Relaxed structures: Rb2Sn2Cl3I3

Hydrostatic pressure was applied to Rb2Sn2Cl3I3. The atoms and the lattice relaxed at each pressure.

Rb2Sn2Cl3I3 (Pmmm), unstable to distortion according to a learned potential, relaxed in PBE (GPAW):
{"group": "Pmmm", "cell": {"a": 5.523, "b": 6.041, "c": 12.656}, "sites": [["Cl", "1b", 0.5, 0, 0], ["Cl", "1d", 0.5, 0, 0.5], ["Cl", "1g", 0, 0.5, 0.5], ["I", "1e", 0, 0.5, 0], ["I", "2q", 0, 0, 0.2528], ["Rb", "2t", 0.5, 0.5, 0.2764], ["Sn", "1a", 0, 0, 0], ["Sn", "1c", 0, 0, 0.5]]}

Rb2Sn2Cl3I3 (Pmmm), at 0.5 GPa, relaxed in PBE (GPAW):
{"group": "Pmmm", "cell": {"a": 5.482, "b": 5.989, "c": 12.535}, "sites": [["Cl", "1b", 0.5, 0, 0], ["Cl", "1d", 0.5, 0, 0.5], ["Cl", "1g", 0, 0.5, 0.5], ["I", "1e", 0, 0.5, 0], ["I", "2q", 0, 0, 0.2524], ["Rb", "2t", 0.5, 0.5, 0.275], ["Sn", "1a", 0, 0, 0], ["Sn", "1c", 0, 0, 0.5]]}

Rb2Sn2Cl3I3 (Pmmm), at 1 GPa, relaxed in PBE (GPAW):
{"group": "Pmmm", "cell": {"a": 5.444, "b": 5.941, "c": 12.429}, "sites": [["Cl", "1b", 0.5, 0, 0], ["Cl", "1d", 0.5, 0, 0.5], ["Cl", "1g", 0, 0.5, 0.5], ["I", "1e", 0, 0.5, 0], ["I", "2q", 0, 0, 0.252], ["Rb", "2t", 0.5, 0.5, 0.274], ["Sn", "1a", 0, 0, 0], ["Sn", "1c", 0, 0, 0.5]]}

Rb2Sn2Cl3I3 (Pmmm), at 2 GPa, relaxed in PBE (GPAW):
{"group": "Pmmm", "cell": {"a": 5.379, "b": 5.86, "c": 12.248}, "sites": [["Cl", "1b", 0.5, 0, 0], ["Cl", "1d", 0.5, 0, 0.5], ["Cl", "1g", 0, 0.5, 0.5], ["I", "1e", 0, 0.5, 0], ["I", "2q", 0, 0, 0.2515], ["Rb", "2t", 0.5, 0.5, 0.2726], ["Sn", "1a", 0, 0, 0], ["Sn", "1c", 0, 0, 0.5]]}
